SrMnAs2O7 (P-1)

The starting structure is that of BaCdAs2O7 (P-1), with Cd replaced by Mn, and Ba replaced by Sr.

VASP relaxed the atoms and the lattice in PBE+U, with PBE PAW potentials (O, Mn_pv, As, Sr_sv), a 520 eV cutoff, Gaussian smearing of 0.05 eV, U = 3.9 eV on Mn d and 4×3×3 k-points along the computed cell's own vectors. r2SCAN was run once at that geometry, with no U, from the same starting spins. The spins are collinear and spin–orbit coupling is left out, so no moment has an orbital part. An atom's moment is the part within a sphere round it, so the atoms' moments needn't add up to the cell's. In a test, such moments on V to Ni lay typically 0.2 to 0.4 μB from measured ordered moments. In a test, a search of spin orders like the one below ended with antiparallel spins for three in four known antiferromagnets, and with parallel ones for seven in eight ferromagnets.

Computing times, on virtual CPUs of a shared server
Method | k-points | Work | Runs | Total CPU time
PBE+U (VASP) | 4×3×3 | 1 cell of 22 atoms, relaxed | 5 | 79 min
r2SCAN (VASP) | 4×3×3 | 1 cell of 22 atoms, fixed geometry | 1 | 31 min
A total includes any relaxation, mostly from another method's geometry, and further runs for band edges, spin states, other properties or references, whose cells and meshes can differ.

The PBE+U formation energy is against the pure elements, each relaxed by the same method but with no U on Mn. It includes the fitted corrections of Wang et al. (2021) that the Materials Project uses: −0.687 eV for each O and −1.668 eV for each Mn. In a test on known compounds, such values lay typically 0.05 eV per atom from measured enthalpies, and over 0.18 in one case of ten. It doesn't show whether the crystal is stable against other compounds.

Net spin moment of the 22-atom cell: PBE+U gives 0.00 μB, r2SCAN gives 0.00 μB
Formation energy: PBE+U gives −2.214 eV/atom
Volume: PBE+U gives 13.76 Å³ per atom

In PBE+U the state given has antiparallel spins that cancel, and a gap at the computed k-points. Its spins started with sizes of 5 μB on Mn. The crystal was first relaxed from a start with parallel spins, and one other pattern of signs was then tried at that geometry. That lay 3 meV per atom of Mn below the first state, so it was relaxed in its turn and is the one given. The first had parallel spins, with a net moment of 10.00 μB for this cell. So small a difference leaves the true order open. The relaxation kept the symmetry of the atoms and their starting spins. Any distortions of under 0.02 Å were then averaged out.

The crystal is triclinic (P-1). Its 22-atom cell in JSON:
{"lattice_angstrom": [[5.7902, -0.0816, 0.0024], [-1.0368, 7.1, 0.0118], [-0.0739, -1.3967, 7.3769]], "species": ["O", "O", "O", "O", "O", "O", "O", "O", "O", "O", "O", "O", "O", "O", "Mn", "Mn", "As", "As", "As", "As", "Sr", "Sr"], "fractional": [[0.9252, 0.2224, 0.6258], [0.0748, 0.7776, 0.3742], [0.769, 0.6416, 0.983], [0.231, 0.3584, 0.017], [0.7799, 0.6101, 0.6151], [0.2201, 0.3899, 0.3849], [0.5996, 0.9167, 0.8185], [0.4004, 0.0833, 0.1815], [0.5887, 0.8192, 0.3855], [0.4113, 0.1808, 0.6145], [0.2826, 0.5583, 0.727], [0.7174, 0.4417, 0.273], [0.0973, 0.9005, 0.833], [0.9027, 0.0995, 0.167], [0.3206, 0.8382, 0.6063], [0.6794, 0.1618, 0.3937], [0.8175, 0.7813, 0.8227], [0.1825, 0.2187, 0.1773], [0.7938, 0.668, 0.392], [0.2062, 0.332, 0.608], [0.689, 0.2761, 0.9312], [0.311, 0.7239, 0.0688]]}

Spin moments in μB, in the same order of atoms:
PBE+U: −0.01 0.01 0.00 0.00 0.00 0.00 0.01 −0.01 0.00 0.00 0.01 −0.01 0.01 −0.01 4.64 −4.64 0.01 −0.01 0.00 0.00 0.00 0.00
r2SCAN: −0.02 0.02 0.01 −0.01 0.00 0.00 0.02 −0.02 0.00 0.00 0.01 −0.01 0.02 −0.02 4.58 −4.58 0.01 −0.01 0.00 0.00 0.00 0.00